Relaxed structures: GaAl2P3

Films of GaAl2P3 with (11-20) faces were cut to different thicknesses. Each has the bulk's composition, and bare surfaces. Indices refer to the conventional cell of the ordered crystal (P3m1). On the cubic axes of the simpler crystal in which Al and Ga aren't told apart, (11-20) is of the type {110}. The in-plane lattice was held at the bulk's, and all atoms relaxed.

The (11-20) surface of GaAl2P3 (P3m1), 3.9 Å film, relaxed in PBE (VASP):
12
Lattice="9.5324 0 0 0 6.7444 0 0 0 14.9469" pbc="T T F"
P 5.431 0.939 6.314
P 2.252 3.18 6.318
P 8.619 5.46 6.31
Al 3.303 1.296 7.227
Al 0.132 3.577 7.226
Ga 6.476 5.781 7.2
Al 0.132 0.205 7.721
Ga 6.476 2.408 7.747
Al 3.303 4.668 7.72
P 8.619 2.088 8.637
P 5.431 4.311 8.633
P 2.252 6.552 8.629

The (11-20) surface of GaAl2P3 (P3m1), 5.8 Å film, relaxed in PBE (VASP):
18
Lattice="9.5324 0 0 0 6.7444 0 0 0 16.8939" pbc="T T F"
P 5.56 1.13 6.292
P 2.381 3.371 6.317
P 8.747 5.62 6.315
Ga 6.473 5.79 6.847
Al 3.298 1.296 6.865
Al 0.123 3.542 6.878
Ga 6.214 2.071 8.447
P 8.632 2.086 8.447
Al 3.037 4.299 8.447
P 5.439 4.349 8.447
Al 9.407 6.55 8.447
P 2.283 6.589 8.447
Al 3.298 1.296 10.029
Al 0.123 3.542 10.016
Ga 6.473 5.79 10.047
P 5.56 1.13 10.602
P 2.381 3.371 10.577
P 8.747 5.62 10.579

The (11-20) surface of GaAl2P3 (P3m1), 7.8 Å film, relaxed in PBE (VASP):
24
Lattice="9.5324 0 0 0 6.7444 0 0 0 18.8408" pbc="T T F"
P 5.566 1.133 6.29
P 2.382 3.371 6.301
P 8.745 5.622 6.3
Ga 6.503 5.832 6.948
Al 3.335 1.345 6.972
Al 0.158 3.593 6.979
Ga 6.275 2.143 8.336
Al 3.09 4.377 8.325
Al 9.452 6.626 8.33
P 8.67 2.137 8.5
P 5.473 4.394 8.489
P 2.311 6.636 8.497
P 2.311 3.263 10.344
P 8.67 5.51 10.341
P 5.473 1.022 10.352
Al 3.09 1.005 10.516
Al 9.452 3.254 10.511
Ga 6.275 5.516 10.504
Al 0.158 0.221 11.862
Ga 6.503 2.46 11.893
Al 3.335 4.717 11.869
P 8.745 2.25 12.541
P 2.382 6.743 12.539
P 5.566 4.505 12.551
